Relaxed structures: UCoP2

In UCoP2, every Co atom was replaced by Ni, Rh or Pt. Each began in the structure of UCoP2, and the atoms and the lattice relaxed within its symmetry.

UCoP2 (P4/nmm), spin-polarized, relaxed in r2SCAN (VASP) (doubtful):
{"group": "P4/nmm", "origin": 2, "cell": {"a": 3.71, "c": 9.255}, "sites": [["Co", "2b", 0.25, 0.75, 0.5], ["P", "2a", 0.25, 0.75, 0], ["P", "2c", 0.25, 0.25, 0.3666], ["U", "2c", 0.25, 0.25, 0.7628]]}

UNiP2 (P4/nmm), spin-polarized, relaxed in r2SCAN (VASP) (doubtful):
{"group": "P4/nmm", "origin": 2, "cell": {"a": 3.678, "c": 9.604}, "sites": [["Ni", "2b", 0.25, 0.75, 0.5], ["P", "2a", 0.25, 0.75, 0], ["P", "2c", 0.25, 0.25, 0.3577], ["U", "2c", 0.25, 0.25, 0.7674]]}

URhP2 (P4/nmm), unstable to distortion according to a learned potential, relaxed in PBEsol (our DFT code):
{"group": "P4/nmm", "origin": 2, "cell": {"a": 3.79, "c": 8.925}, "sites": [["P", "2a", 0.25, 0.75, 0], ["P", "2c", 0.25, 0.25, 0.326], ["Rh", "2b", 0.25, 0.75, 0.5], ["U", "2c", 0.25, 0.25, 0.7702]]}

URhP2 (P4/nmm), unstable to distortion according to a learned potential, relaxed in r2SCAN (VASP):
{"group": "P4/nmm", "origin": 2, "cell": {"a": 3.834, "c": 8.97}, "sites": [["P", "2a", 0.25, 0.75, 0], ["P", "2c", 0.25, 0.25, 0.328], ["Rh", "2b", 0.25, 0.75, 0.5], ["U", "2c", 0.25, 0.25, 0.7699]]}

UPtP2 (P4/nmm), spin-polarized, relaxed in r2SCAN (VASP) (doubtful):
{"group": "P4/nmm", "origin": 2, "cell": {"a": 3.842, "c": 9.44}, "sites": [["P", "2a", 0.25, 0.75, 0], ["P", "2c", 0.25, 0.25, 0.3181], ["Pt", "2b", 0.25, 0.75, 0.5], ["U", "2c", 0.25, 0.25, 0.773]]}
